Computed properties of CsRbAgP (Ama2)

CsRbAgP was derived from CsRbAuP (Ama2) by replacing Au by Ag.

HSE06: hybrid DFT (VASP), gave the structure
r2SCAN: meta-GGA DFT (VASP), relaxed for itself
WC+SOC: plane-wave DFT with the Wu-Cohen GGA (GPAW), at the HSE06 geometry

Computing times, on virtual CPUs of a shared Intel Xeon server
Method | k-points | One run
HSE06 (VASP) | 2×2×2 | not given
r2SCAN (VASP) | 4×4×4 | not given
WC+SOC (GPAW) | 4×4×4 | 2.9 min on 2 CPUs
r2SCAN (GPAW) | 4×4×4 | 3.2 min on 4 CPUs
One run is the wall time to compute the 8-atom cell from scratch, at fixed geometry with those k-points, plus any analysis of its bands, orbitals and charges, which differs between methods. Semilocal runs correct the energies, forces and stresses of HSE06 (VASP) for a coarse k-mesh, and a single run's time leaves them out.

The formation energy's elemental references include orthorhombic P. The HSE06 k-mesh is coarse, which can put its gap about 0.1 eV off.

data_CsRbAgP
_symmetry_space_group_name_H-M 'Ama2'
_symmetry_Int_Tables_number 40
_cell_length_a 6.327
_cell_length_b 8.014
_cell_length_c 10.697
_cell_angle_alpha 90
_cell_angle_beta 90
_cell_angle_gamma 90
loop_
_atom_site_label
_atom_site_fract_x
_atom_site_fract_y
_atom_site_fract_z
P1 0.75 0.234 0.3321
Rb1 0.25 0.3572 0.1581
Cs1 0.25 0.3585 0.4982
Ag1 0 0 0.3274

Property | Method and value
Band gap (eV) | HSE06 gives 1.78, r2SCAN gives 1.37, WC+SOC gives 1.06
Formation energy (eV/atom) | HSE06 gives −0.325, r2SCAN gives −0.408
Volume per atom (Å³) | HSE06 gives 33.89, r2SCAN gives 33.39
Bulk modulus (GPa) | HSE06 gives 19, r2SCAN gives 21
Harmonic-mean electron mass (m_e) | r2SCAN gives 0.548, WC+SOC gives 0.420
Harmonic-mean hole mass (m_e) | r2SCAN gives 1.84, WC+SOC gives 1.72

In HSE06 the gap is direct; the valence edge is mainly P p and Ag d. Local-orbital BLYP in the program SIESTA disagrees on the harmonic-mean electron mass, giving 0.272 m_e.

At 0 K, PBEsol in the program VASP finds no imaginary vibration at the zone centre.